Cubic VCo3N from first principles

VCo3N was built from VFe3N (Pm-3m; itself made from Fe3NiN by substitution) by replacing Fe by Co.

VASP relaxed the cell in PBE, with PBE PAW potentials (N, V_sv, Co), a 520 eV cutoff, Gaussian smearing of 0.1 eV. That geometry also served for LAK (VASP). A copy was also relaxed with the machine-learned potential SevenNet-l3i5.

Computing times, on virtual CPUs of a shared server
Method | k-points | One run
PBE (VASP) | 10×10×10 | 5 min on 1 CPU
LAK (VASP) | 10×10×10 | 15 min on 2 CPUs
SevenNet-l3i5 | n/a | under 1 s on 1 CPU
One run is the wall time to compute the 5-atom cell from scratch, at fixed geometry with those k-points, plus any analysis of its bands, orbitals and charges, which differs between methods.

The density of states is a broadened average over interpolated bands, and can be 20% or more from the value at the Fermi level itself. Bulk VCo3N was computed with parallel spins. At its relaxed geometry under PBE, the lower of two antiparallel starts ends about 45 meV per magnetic atom higher, and no other order was tried.

data_VCo3N
_symmetry_space_group_name_H-M 'Pm-3m'
_symmetry_Int_Tables_number 221
_cell_length_a 3.75
_cell_length_b 3.75
_cell_length_c 3.75
_cell_angle_alpha 90
_cell_angle_beta 90
_cell_angle_gamma 90
loop_
_atom_site_label
_atom_site_fract_x
_atom_site_fract_y
_atom_site_fract_z
N1 0.5 0.5 0.5
V1 0 0 0
Co1 0 0.5 0.5

Property | Method and value
Formation energy (eV/atom) | PBE gives 0.035, SevenNet-l3i5 gives −0.125
Spin moment per atom (μB) | PBE gives 0.95, LAK gives 1.25
Volume per atom (Å³) | PBE gives 10.55, SevenNet-l3i5 gives 10.20
Bulk modulus (GPa) | SevenNet-l3i5 gives 219
Density of states at E_F (states/eV per atom) | PBE gives 1.08, LAK gives 0.49

It has no band gap in PBE, and the states at the Fermi level are mainly Co d and V d.

At 0 K, SevenNet-l3i5 finds it unstable, with imaginary vibration in a supercell of 40 atoms (down to 134i cm⁻¹). In PBE it is unstable against its elements.